Relaxed structures: LiAg2Br3

Films of LiAg2Br3 were cut with (010) or (100) faces. Each has the bulk's composition, and bare surfaces. The in-plane lattice was held at the bulk's, and all atoms relaxed.

The (010) surface of LiAg2Br3 (Cmmm), 8.4 Å film, relaxed in PBEsol (GPAW):
12
Lattice="5.6348 0 0 0 5.6331 0 0 0 18.7639" pbc="T T F"
Br 2.817 0 6.498
Br 0 2.817 6.498
Ag 2.817 2.817 6.605
Li 0 0 6.774
Br 0 0 9.382
Ag 2.817 0 9.382
Ag 0 2.817 9.382
Br 2.817 2.817 9.382
Li 0 0 11.99
Ag 2.817 2.817 12.159
Br 2.817 0 12.266
Br 0 2.817 12.266

The (100) surface of LiAg2Br3 (Cmmm), 8.4 Å film, relaxed in PBEsol (GPAW):
36
Lattice="16.9176 0 0 0 5.6348 0 0 0 18.6239" pbc="T T F"
Br 8.459 2.817 6.316
Br 2.809 2.817 6.436
Br 14.109 2.817 6.436
Br 0 0 6.486
Br 5.626 0 6.483
Ag 8.459 0 6.542
Br 11.292 0 6.483
Ag 0 2.817 6.541
Ag 5.64 2.817 6.55
Ag 11.278 2.817 6.55
Li 2.813 0 6.722
Li 14.104 0 6.722
Ag 0 0 9.312
Br 2.938 0 9.312
Li 5.708 0 9.312
Br 8.459 0 9.312
Li 11.21 0 9.312
Br 13.98 0 9.312
Br 0 2.817 9.312
Ag 2.843 2.817 9.312
Br 5.688 2.817 9.312
Ag 8.459 2.817 9.312
Br 11.23 2.817 9.312
Ag 14.075 2.817 9.312
Li 2.813 0 11.902
Li 14.104 0 11.902
Br 0 0 12.138
Br 5.626 0 12.14
Ag 8.459 0 12.082
Br 11.292 0 12.14
Ag 0 2.817 12.083
Ag 5.64 2.817 12.073
Ag 11.278 2.817 12.073
Br 2.809 2.817 12.188
Br 14.109 2.817 12.188
Br 8.459 2.817 12.308
